Relaxed structures: Sc2Pd3Al3

Biaxial strain was applied to Sc2Pd3Al3 in the (001) plane. Positive strain is tensile. The atoms and the rest of the lattice relaxed, so that the only stress is the imposed one.

Sc2Pd3Al3 (P-4m2), +0.75% biaxial strain in the (001) plane, relaxed in PBEsol:
{"group": "P-4m2", "cell": {"a": 3.944, "c": 8.346}, "sites": [["Al", "1c", 0.5, 0.5, 0.5], ["Al", "2g", 0, 0.5, 0.7539], ["Pd", "1b", 0.5, 0.5, 0], ["Pd", "2g", 0, 0.5, 0.256], ["Sc", "1a", 0, 0, 0], ["Sc", "1d", 0, 0, 0.5]]}

Sc2Pd3Al3 (P-4m2), +1.5% biaxial strain in the (001) plane, relaxed in PBEsol:
{"group": "P-4m2", "cell": {"a": 3.973, "c": 8.266}, "sites": [["Al", "1c", 0.5, 0.5, 0.5], ["Al", "2g", 0, 0.5, 0.7546], ["Pd", "1b", 0.5, 0.5, 0], ["Pd", "2g", 0, 0.5, 0.2564], ["Sc", "1a", 0, 0, 0], ["Sc", "1d", 0, 0, 0.5]]}

Sc2Pd3Al3 (P-4m2), +2.25% biaxial strain in the (001) plane, relaxed in PBEsol:
{"group": "P-4m2", "cell": {"a": 4.002, "c": 8.179}, "sites": [["Al", "1c", 0.5, 0.5, 0.5], ["Al", "2g", 0, 0.5, 0.7554], ["Pd", "1b", 0.5, 0.5, 0], ["Pd", "2g", 0, 0.5, 0.2569], ["Sc", "1a", 0, 0, 0], ["Sc", "1d", 0, 0, 0.5]]}

Sc2Pd3Al3 (P-4m2), +2.25% biaxial strain in the (001) plane, other dimensions held, relaxed in PBEsol:
{"group": "P-4m2", "cell": {"a": 4.002, "c": 8.422}, "sites": [["Al", "1c", 0.5, 0.5, 0.5], ["Al", "2g", 0, 0.5, 0.7547], ["Pd", "1b", 0.5, 0.5, 0], ["Pd", "2g", 0, 0.5, 0.2565], ["Sc", "1a", 0, 0, 0], ["Sc", "1d", 0, 0, 0.5]]}
